Relaxed structures: HgZnSn2Sb4

The Sn and Hg atoms of HgZnSn2Sb4 were arranged in different patterns on the sites that they share. All patterns used one cell of 16 atoms with 6 of these sites, and the atoms and the lattice relaxed.

HgZnSn2Sb4 (C2), relaxed in r2SCAN (VASP):
{"group": "C2", "cell": {"a": 9.093, "b": 12.855, "c": 6.43, "beta": 134.96}, "sites": [["Hg", "2a", 0, 0.9998, 0], ["Sb", "4c", 0.2351, 0.8709, 0.4957], ["Sb", "4c", 0.2398, 0.6292, 0.9747], ["Sn", "2a", 0, 0.5001, 0], ["Sn", "2b", 0, 0.2501, 0.5], ["Zn", "2b", 0, 0.7497, 0.5]]}

HgZnSn2Sb4 (C2), relaxed in PBEsol (VASP):
{"group": "C2", "cell": {"a": 9.038, "b": 12.793, "c": 6.392, "beta": 134.98}, "sites": [["Hg", "2a", 0, 0.0001, 0], ["Sb", "4c", 0.233, 0.1292, 0.9724], ["Sb", "4c", 0.2396, 0.3709, 0.5068], ["Sn", "2a", 0, 0.4999, 0], ["Sn", "2b", 0, 0.75, 0.5], ["Zn", "2b", 0, 0.25, 0.5]]}

HgZnSn2Sb4 (Fmm2), relaxed in r2SCAN (VASP):
{"group": "Fmm2", "cell": {"a": 9.102, "b": 9.107, "c": 12.809}, "sites": [["Hg", "4a", 0, 0, 0.2495], ["Sb", "8c", 0, 0.2393, 0.6344], ["Sb", "8d", 0.2398, 0, 0.8657], ["Sn", "8b", 0.25, 0.25, 0.5], ["Zn", "4a", 0, 0, 0.7504]]}

HgZnSn2Sb4 (Fmm2), relaxed in PBEsol (VASP):
{"group": "Fmm2", "cell": {"a": 9.046, "b": 9.078, "c": 12.712}, "sites": [["Hg", "4a", 0, 0, 0.2499], ["Sb", "8c", 0, 0.2397, 0.6355], ["Sb", "8d", 0.2395, 0, 0.865], ["Sn", "8b", 0.25, 0.25, 0.4998], ["Zn", "4a", 0, 0, 0.7496]]}

HgZnSn2Sb4 (Ama2), relaxed in PBEsol (VASP):
{"group": "Ama2", "cell": {"a": 9.028, "b": 9.011, "c": 12.896}, "sites": [["Hg", "4a", 0, 0, 0.9918], ["Sb", "4b", 0.25, 0.0167, 0.8745], ["Sb", "4b", 0.25, 0.4865, 0.8677], ["Sb", "8c", 0.0128, 0.2634, 0.6296], ["Sn", "4a", 0, 0, 0.5078], ["Sn", "4b", 0.25, 0.2619, 0.2511], ["Zn", "4b", 0.25, 0.2381, 0.7479]]}

HgZnSn2Sb4 (Aem2), relaxed in PBEsol (VASP):
{"group": "Aem2", "cell": {"a": 9.051, "b": 8.996, "c": 12.885}, "sites": [["Hg", "4b", 0.5, 0, 0.0083], ["Sb", "4c", 0.0125, 0.25, 0.6287], ["Sb", "4c", 0.484, 0.25, 0.6309], ["Sb", "8d", 0.2601, 0.0139, 0.8708], ["Sn", "4a", 0, 0, 0.4911], ["Sn", "4c", 0.255, 0.25, 0.2494], ["Zn", "4c", 0.2501, 0.25, 0.75]]}
